Pb2CuO2Br (R-3m)

Pb2CuO2Br was modelled from Sr2CuO2Br (R-3m) by replacing Sr by Pb.

Structure relaxed by PBEsol in the program VASP. Also run on that structure: the hybrid r2SCANh (VASP) and PBEsol+U (Quantum ESPRESSO; U = 5.5 eV on Cu 3d with ortho-atomic projectors).

Computing times, on virtual CPUs of a shared server
Method | k-points | One run
PBEsol (VASP) | 7×7×7 | not given
PBEsol+U (Quantum ESPRESSO) | 7×7×7 | 7.3 min on 1 CPU
revTPSS (VASP) | 7×7×7 | not given
r2SCANh (VASP) | 4×4×4 | not given
One run is the wall time to compute the 6-atom cell from scratch, at fixed geometry with those k-points, plus any analysis of its bands, orbitals and charges, which differs between methods.

Spin-orbit coupling is left out of the properties listed below, though the crystal holds Pb. The formation energy's elemental references include the Br2 molecule. In PBEsol+U, the conduction edge lies off the points of symmetry and was only roughly located, which at times puts the electron mass 10% or more off. In PBEsol+U, the valence edge lies off the points of symmetry and was only roughly located, which at times puts the hole mass 10% or more off.

The crystal is trigonal (R-3m). Its primitive cell in JSON:
{"lattice_angstrom": [[3.9026, 0.0, 0.0], [-1.9513, -3.3797, 0.0], [0.0, 2.2531, -9.9748]], "species": ["O", "O", "Cu", "Br", "Pb", "Pb"], "fractional": [[0.5601, 0.1201, 0.6802], [0.4399, 0.8799, 0.3198], [0.5, 0.0, 0.5], [0.0, 0.0, 0.0], [0.745, 0.4899, 0.2349], [0.255, 0.5101, 0.7651]]}

Pb has 3 Br at 3.25 and 3 O at 2.41 Å.

Property | Method and value
Band gap (eV) | PBEsol gives 1.57, r2SCANh gives 2.66, PBEsol+U gives 1.89
Formation energy (eV/atom) | PBEsol gives −0.908
Volume per atom (Å³) | PBEsol gives 21.93
Harmonic-mean electron mass (m_e) | PBEsol+U gives 0.560
Harmonic-mean hole mass (m_e) | PBEsol+U gives 1.04

In PBEsol the gap is indirect; the valence edge is mainly Cu d and O p.

At 0 K, PBEsol finds no imaginary vibration at the zone centre.